Relaxed structures: ZrCl3

The amount of Hf in strained ZrCl3 was varied, by putting it in place of one Zr atom in cells of 24 and 16 atoms. In each cell the atoms and the lattice normal to the strained plane relaxed.

ZrCl3 (P63/mcm), under +1.6% of biaxial strain in the (0001) plane, relaxed in rev-vdW-DF2 (Quantum ESPRESSO):
{"group": "P6_3/mcm", "cell": {"a": 6.468, "c": 6.021}, "sites": [["Cl", "6g", 0, 0.3181, 0.25], ["Zr", "2b", 0, 0, 0]]}

ZrCl3 (P63/mcm), under +1.6% of biaxial strain in the (0001) plane, relaxed in optB88-vdW (VASP):
{"group": "P6_3/mcm", "cell": {"a": 6.468, "c": 6.022}, "sites": [["Cl", "6g", 0, 0.3197, 0.25], ["Zr", "2b", 0, 0, 0]]}

ZrCl3 (P63/mcm), under +1.6% of biaxial strain in the (0001) plane, relaxed in r2SCAN+rVV10 (VASP):
{"group": "P6_3/mcm", "cell": {"a": 6.468, "c": 5.994}, "sites": [["Cl", "6g", 0, 0.3184, 0.25], ["Zr", "2b", 0, 0, 0]]}

Hf substituting for Zr in ZrCl3 (P63/mcm), under +1.6% of biaxial strain in the (0001) plane, 16.7% Hf, relaxed in rev-vdW-DF2 (Quantum ESPRESSO):
{"group": "R-3m", "cell": {"a": 11.203, "c": 17.998}, "sites": [["Cl", "18h", 0.1052, 0.2105, 0.4187], ["Cl", "18h", 0.1063, 0.2126, 0.0835], ["Cl", "18h", 0.1063, 0.2126, 0.7497], ["Hf", "3b", 0, 0, 0.5], ["Zr", "3a", 0, 0, 0], ["Zr", "6c", 0, 0, 0.1667], ["Zr", "6c", 0, 0, 0.3331]]}

Hf substituting for Zr in ZrCl3 (P63/mcm), under +1.6% of biaxial strain in the (0001) plane, 25% Hf, relaxed in rev-vdW-DF2 (Quantum ESPRESSO):
{"group": "P-31m", "cell": {"a": 6.468, "c": 11.979}, "sites": [["Cl", "6k", 0, 0.3158, 0.8782], ["Cl", "6k", 0, 0.3198, 0.3747], ["Hf", "1a", 0, 0, 0], ["Zr", "1b", 0, 0, 0.5], ["Zr", "2e", 0, 0, 0.2513]]}

Hf substituting for Zr in ZrCl3 (P63/mcm), under +1.6% of biaxial strain in the (0001) plane, 25% Hf, relaxed in optB88-vdW (VASP):
{"group": "P-31m", "cell": {"a": 6.468, "c": 11.98}, "sites": [["Cl", "6k", 0, 0.3173, 0.8783], ["Cl", "6k", 0, 0.3215, 0.3747], ["Hf", "1a", 0, 0, 0], ["Zr", "1b", 0, 0, 0.5], ["Zr", "2e", 0, 0, 0.2514]]}

Hf substituting for Zr in ZrCl3 (P63/mcm), under +1.6% of biaxial strain in the (0001) plane, 25% Hf, relaxed in r2SCAN+rVV10 (VASP):
{"group": "P-31m", "cell": {"a": 6.468, "c": 11.962}, "sites": [["Cl", "6k", 0, 0.3157, 0.8788], ["Cl", "6k", 0, 0.3189, 0.375], ["Hf", "1a", 0, 0, 0], ["Zr", "1b", 0, 0, 0.5], ["Zr", "2e", 0, 0, 0.2502]]}
